Crystal record: Y3In2Ga2AlN8 (C222)

This crystal was built from Sc3In4AlN8 (C222; itself made from ScN by substitution) by replacing Sc by Y, then replacing 50% of the In by Ga in an ordered pattern.

Method
We optimised the atoms and lattice with plane-wave PBEsol in VASP, keeping the symmetry. For comparison we relaxed it with the machine-learned potential SevenNet-l3i5+D3(BJ).

Computing times, on virtual CPUs of a shared server
Method | k-points | One run
PBEsol (VASP) | 5×5×4 | 3.5 min on 4 CPUs
revTPSS (VASP) | 5×5×4 | 6.6 min on 4 CPUs
SevenNet-l3i5+D3(BJ) | n/a | 1 s on 1 CPU
One run is the wall time to compute the 16-atom cell from scratch, at fixed geometry with those k-points, plus any analysis of its bands, orbitals and charges, which differs between methods.

A machine-learned potential finds that this structure, once disturbed, distorts and gains at least 115 meV per atom.

Structure
Orthorhombic, C222 (No. 21), with a = 6.579 Å, b = 8.921 Å, c = 6.639 Å
N 4h (0, 0.269, 1/2), 4g (0, 0.273, 0), 8l (0.246, 0.005, 0.271)
Al 2c (0, 1/2, 1/2)
Y 2a (0, 0, 0), 4k (1/4, 1/4, 0.735)
Ga 2d (0, 0, 1/2), 2b (0, 1/2, 0)
In 4k (1/4, 1/4, 0.256)

Y has 6 N at 2.27 to 2.43 Å; Al has 6 N at 2.06 to 2.26 Å; In has 6 N at 2.19 to 2.37 Å.

Properties
Property | Method and value
Band gap (eV) | PBEsol gives 0.85
Formation energy (eV/atom) | PBEsol gives −0.742, SevenNet-l3i5+D3(BJ) gives −0.764
Volume per atom (Å³) | PBEsol gives 12.18, SevenNet-l3i5+D3(BJ) gives 12.33
Harmonic-mean electron mass (m_e) | PBEsol gives 0.192
Harmonic-mean hole mass (m_e) | PBEsol gives 0.77

In PBEsol the gap is indirect; the valence edge is mainly N p.

Stability
At 0 K, SevenNet-l3i5+D3(BJ) finds it unstable, with imaginary vibration at the zone centre (down to 180i cm⁻¹).